Relaxed structures: GaAl2PSb2

In GaAl2PSb2, one P atom in 6 was replaced by Si, As or Te. All runs used one cell of 36 atoms, in which the atoms and the lattice relaxed.

Si substituting for P in GaAl2PSb2 (Cm), 1 in 6, relaxed in r2SCAN:
36
Lattice="4.4103 -6.2526 5.3846 -4.4103 -6.2526 -5.3846 5.0996 0 -10.818" pbc="T T T"
Ga 0.804 -6.253 -16.023
Si 1.92 -6.253 -13.924
Ga 5.194 -8.343 -10.656
Ga 5.194 -4.162 -10.656
Ga -1.743 -6.253 -10.626
Sb 2.553 -8.359 -10.368
Sb 2.553 -4.146 -10.368
Al 1.73 -6.253 -8.983
P 6.342 -8.314 -8.566
P 6.342 -4.191 -8.566
P -0.612 -6.253 -8.535
Al 5.818 -10.393 -7.407
Al 5.8 -6.253 -7.42
Al 5.818 -2.112 -7.407
Sb 3.211 -6.253 -6.751
Sb 3.226 -10.413 -6.734
Sb 3.226 -2.092 -6.734
Ga 2.646 -8.34 -5.242
Ga 2.646 -4.165 -5.242
Sb 0.017 -8.329 -4.992
Sb 6.963 -6.253 -5.02
Sb 0.017 -4.176 -4.992
Al 6.148 -8.32 -3.57
Al -0.812 -6.253 -3.572
Al 6.148 -4.185 -3.57
P 3.797 -8.332 -3.154
P 3.797 -4.174 -3.154
Al 3.251 -10.418 -2.001
Al 3.268 -6.253 -1.989
Al 3.251 -2.087 -2.001
Sb 0.652 -10.426 -1.37
Sb 0.652 -2.079 -1.37
Sb 0.681 -6.253 -1.344
Sb 4.432 -6.253 0.411
Al 3.58 -8.35 1.8
Al 3.58 -4.155 1.8

Si substituting for P in GaAl2PSb2 (Cm), 1 in 6, relaxed in PBEsol:
36
Lattice="4.3941 -6.2319 5.3674 -4.3941 -6.2319 -5.3674 5.0858 0 -10.7874" pbc="T T T"
Ga 0.81 -6.232 -15.977
Si 1.91 -6.232 -13.877
Ga 5.182 -8.316 -10.627
Ga -1.728 -6.232 -10.592
Ga 5.182 -4.148 -10.627
Sb 2.55 -8.334 -10.339
Sb 2.55 -4.13 -10.339
Al 1.724 -6.232 -8.959
P 6.318 -8.285 -8.543
P -0.611 -6.232 -8.505
P 6.318 -4.178 -8.543
Al 5.803 -10.353 -7.387
Al 5.781 -6.232 -7.401
Al 5.803 -2.11 -7.387
Sb 3.22 -10.378 -6.714
Sb 3.2 -6.232 -6.733
Sb 3.22 -2.086 -6.714
Ga 2.641 -8.313 -5.225
Ga 2.641 -4.151 -5.225
Sb 0.021 -8.298 -4.979
Sb 6.947 -6.232 -5.011
Sb 0.021 -4.166 -4.979
Al 6.127 -8.289 -3.558
Al -0.814 -6.232 -3.559
Al 6.127 -4.174 -3.558
P 3.782 -8.303 -3.144
P 3.782 -4.16 -3.144
Al 3.24 -10.383 -1.998
Al 3.26 -6.232 -1.983
Al 3.24 -2.081 -1.998
Sb 0.648 -10.392 -1.367
Sb 0.648 -2.071 -1.367
Sb 0.679 -6.232 -1.341
Sb 4.424 -6.232 0.408
Al 3.565 -8.324 1.79
Al 3.565 -4.14 1.79

As substituting for P in GaAl2PSb2 (Cm), 1 in 6, relaxed in r2SCAN:
36
Lattice="4.4325 -6.2937 5.3709 -4.4325 -6.2937 -5.3709 5.0558 0 -10.7336" pbc="T T T"
Ga 0.696 -6.294 -16.001
As 1.875 -6.294 -13.85
Ga 5.16 -8.394 -10.577
Ga -1.791 -6.294 -10.573
Ga 5.16 -4.194 -10.577
Sb 2.516 -8.399 -10.292
Sb 2.516 -4.188 -10.292
Al 1.692 -6.294 -8.921
P 6.312 -8.375 -8.492
P -0.649 -6.294 -8.488
P 6.312 -4.212 -8.492
Al 5.767 -10.431 -7.306
Al 5.767 -6.294 -7.342
Al -1.182 -4.196 -7.345
Al 5.767 -2.156 -7.306
Sb 3.181 -10.487 -6.687
Sb 3.178 -6.294 -6.698
Sb 3.181 -2.101 -6.687
Ga 2.634 -8.391 -5.207
Ga 2.634 -4.196 -5.207
Sb -0.007 -8.396 -4.953
Sb -0.007 -4.191 -4.953
Sb 6.927 -6.294 -4.944
Al -0.773 -6.294 -3.565
Al 6.128 -8.388 -3.54
Al 6.128 -4.2 -3.54
P 3.783 -8.39 -3.119
P 3.783 -4.197 -3.119
Al 3.261 -6.294 -1.963
Al 3.251 -2.098 -1.974
Sb 0.655 -10.48 -1.347
Sb 0.674 -6.294 -1.322
Sb 0.655 -2.107 -1.347
Sb 4.429 -6.294 0.432
Al 3.599 -8.395 1.806
Al 3.599 -4.192 1.806

As substituting for P in GaAl2PSb2 (Cm), 1 in 6, relaxed in PBEsol:
36
Lattice="4.4192 -6.2776 5.3533 -4.4192 -6.2776 -5.3533 5.0387 0 -10.6969" pbc="T T T"
Ga 0.694 -6.278 -15.948
As 1.863 -6.278 -13.8
Ga 5.145 -8.373 -10.541
Ga -1.782 -6.278 -10.537
Ga 5.145 -4.183 -10.541
Sb 2.512 -8.378 -10.257
Sb 2.512 -4.177 -10.257
Al 1.682 -6.278 -8.892
P 6.287 -8.352 -8.461
P -0.652 -6.278 -8.457
P 6.287 -4.203 -8.461
Al 5.749 -10.401 -7.28
Al 5.747 -6.278 -7.319
Al -1.178 -4.185 -7.323
Al 5.749 -2.154 -7.28
Sb 3.169 -10.46 -6.663
Sb 3.166 -6.278 -6.676
Sb 3.169 -2.095 -6.663
Ga 2.628 -8.37 -5.188
Ga 2.628 -4.186 -5.188
Sb -0.003 -8.375 -4.939
Sb 6.907 -6.278 -4.928
Sb -0.003 -4.18 -4.939
Al -0.772 -6.278 -3.553
Al 6.106 -8.365 -3.527
Al 6.106 -4.19 -3.527
P 3.766 -8.368 -3.106
P 3.766 -4.187 -3.106
Al 3.253 -6.278 -1.957
Al 3.241 -2.093 -1.969
Sb 0.652 -10.453 -1.344
Sb 0.672 -6.278 -1.316
Sb 0.652 -2.102 -1.344
Sb 4.42 -6.278 0.43
Al 3.586 -8.374 1.799
Al 3.586 -4.181 1.799

Te substituting for P in GaAl2PSb2 (Cm), 1 in 6, relaxed in r2SCAN:
36
Lattice="4.4416 -6.3718 5.3762 -4.4416 -6.3718 -5.3762 5.0606 0 -10.7397" pbc="T T T"
Te 1.859 -6.372 -13.846
Ga 5.156 -8.501 -10.585
Ga -1.783 -6.372 -10.565
Ga 5.156 -4.243 -10.585
Sb 2.516 -8.51 -10.258
Sb 2.516 -4.234 -10.258
Al 1.675 -6.372 -8.922
P 6.331 -8.431 -8.506
P -0.655 -6.372 -8.48
P 6.331 -4.313 -8.506
Al -1.166 -8.493 -7.386
Al 5.75 -6.372 -7.367
Al -1.166 -4.251 -7.386
Al 5.74 -10.355 -7.218
Al 5.74 -2.388 -7.218
Sb 3.168 -10.613 -6.666
Sb 3.166 -6.372 -6.696
Sb 3.168 -2.13 -6.666
Ga 2.64 -8.49 -5.201
Ga 2.64 -4.253 -5.201
Sb -0.009 -8.523 -4.978
Sb -0.009 -4.22 -4.978
Sb 6.865 -6.372 -4.941
Al -0.579 -6.372 -3.598
Al 6.13 -8.493 -3.521
Al 6.13 -4.251 -3.521
P 3.786 -8.491 -3.107
P 3.786 -4.252 -3.107
Al 3.299 -6.372 -1.976
Sb 0.673 -10.575 -1.374
Sb 0.673 -2.169 -1.374
Sb 0.714 -6.372 -1.285
Sb 4.445 -6.372 0.436
Al 3.616 -8.495 1.794
Al 3.616 -4.249 1.794
Ga 4.386 -6.372 5.266

Te substituting for P in GaAl2PSb2 (Cm), 1 in 6, relaxed in PBEsol:
36
Lattice="4.4282 -6.3654 5.3528 -4.4282 -6.3654 -5.3528 5.0387 0 -10.6874" pbc="T T T"
Te 1.839 -6.365 -13.777
Ga 5.135 -8.49 -10.534
Ga -1.776 -6.365 -10.515
Ga 5.135 -4.24 -10.534
Sb 2.505 -8.499 -10.207
Sb 2.505 -4.231 -10.207
Al 1.661 -6.365 -8.878
P 6.304 -8.418 -8.465
P 6.304 -4.313 -8.465
P -0.662 -6.365 -8.436
Al -1.161 -8.487 -7.36
Al -1.161 -4.244 -7.36
Al 5.726 -6.365 -7.336
Al 5.719 -10.343 -7.187
Al 5.719 -2.388 -7.187
Sb 3.15 -6.365 -6.662
Sb 3.151 -10.604 -6.629
Sb 3.151 -2.127 -6.629
Ga 2.63 -8.481 -5.175
Ga 2.63 -4.25 -5.175
Sb -0.01 -8.517 -4.957
Sb -0.01 -4.214 -4.957
Sb 6.84 -6.365 -4.915
Al -0.581 -6.365 -3.581
Al 6.103 -8.485 -3.503
Al 6.103 -4.246 -3.503
P 3.765 -8.482 -3.088
P 3.765 -4.248 -3.088
Al 3.292 -6.365 -1.97
Sb 0.673 -10.562 -1.362
Sb 0.673 -2.169 -1.362
Sb 0.714 -6.365 -1.275
Sb 4.437 -6.365 0.436
Al 3.604 -8.485 1.788
Al 3.604 -4.246 1.788
Ga 4.376 -6.365 5.245
